Relaxed structures: LiIBr2

A uniaxial stress strained LiIBr2 along [1-100]. Positive strain is tensile. Indices refer to the conventional cell of the ordered crystal (P63/mmc). The atoms and the rest of the lattice relaxed, so that the only stress is the imposed one.

LiIBr2 (P63/mmc), -2% uniaxial strain along [1-100], relaxed in r2SCAN:
{"group": "Cmcm", "cell": {"a": 4.256, "b": 7.171, "c": 16.344}, "sites": [["Br", "8f", 0, 0.3336, 0.5833], ["I", "4c", 0, 0.3318, 0.75], ["Li", "4a", 0, 0, 0]]}

LiIBr2 (P63/mmc), -2% uniaxial strain along [1-100], relaxed in PBEsol:
{"group": "Cmcm", "cell": {"a": 4.201, "b": 7.077, "c": 16.135}, "sites": [["Br", "8f", 0, 0.3346, 0.5823], ["I", "4c", 0, 0.3326, 0.75], ["Li", "4a", 0, 0, 0]]}

LiIBr2 (P63/mmc), -1% uniaxial strain along [1-100], relaxed in r2SCAN:
{"group": "Cmcm", "cell": {"a": 4.239, "b": 7.244, "c": 16.332}, "sites": [["Br", "8f", 0, 0.3334, 0.5831], ["I", "4c", 0, 0.3325, 0.75], ["Li", "4a", 0, 0, 0]]}

LiIBr2 (P63/mmc), -1% uniaxial strain along [1-100], relaxed in PBEsol:
{"group": "Cmcm", "cell": {"a": 4.184, "b": 7.149, "c": 16.122}, "sites": [["Br", "8f", 0, 0.3339, 0.5821], ["I", "4c", 0, 0.3329, 0.75], ["Li", "4a", 0, 0, 0]]}

LiIBr2 (P63/mmc), +1% uniaxial strain along [1-100], relaxed in r2SCAN:
{"group": "Cmcm", "cell": {"a": 4.211, "b": 7.39, "c": 16.307}, "sites": [["Br", "8f", 0, 0.3335, 0.0828], ["I", "4c", 0, 0.3343, 0.25], ["Li", "4a", 0, 0, 0]]}

LiIBr2 (P63/mmc), +1% uniaxial strain along [1-100], relaxed in PBEsol:
{"group": "Cmcm", "cell": {"a": 4.156, "b": 7.293, "c": 16.094}, "sites": [["Br", "8f", 0, 0.333, 0.0818], ["I", "4c", 0, 0.3339, 0.25], ["Li", "4a", 0, 0, 0]]}

LiIBr2 (P63/mmc), +2% uniaxial strain along [1-100], relaxed in r2SCAN:
{"group": "Cmcm", "cell": {"a": 4.198, "b": 7.463, "c": 16.294}, "sites": [["Br", "8f", 0, 0.3338, 0.0827], ["I", "4c", 0, 0.3355, 0.25], ["Li", "4a", 0, 0, 0]]}

LiIBr2 (P63/mmc), +2% uniaxial strain along [1-100], relaxed in PBEsol:
{"group": "Cmcm", "cell": {"a": 4.143, "b": 7.365, "c": 16.08}, "sites": [["Br", "8f", 0, 0.3328, 0.0816], ["I", "4c", 0, 0.3346, 0.25], ["Li", "4a", 0, 0, 0]]}

LiIBr2 (P63/mmc), +2% uniaxial strain along [1-100], other dimensions held, relaxed in r2SCAN:
{"group": "Cmcm", "cell": {"a": 4.224, "b": 7.463, "c": 16.32}, "sites": [["Br", "8f", 0, 0.3338, 0.0828], ["I", "4c", 0, 0.335, 0.25], ["Li", "4a", 0, 0, 0]]}

LiIBr2 (P63/mmc), +2% uniaxial strain along [1-100], other dimensions held, relaxed in PBEsol:
{"group": "Cmcm", "cell": {"a": 4.169, "b": 7.365, "c": 16.108}, "sites": [["Br", "8f", 0, 0.333, 0.0817], ["I", "4c", 0, 0.3343, 0.25], ["Li", "4a", 0, 0, 0]]}
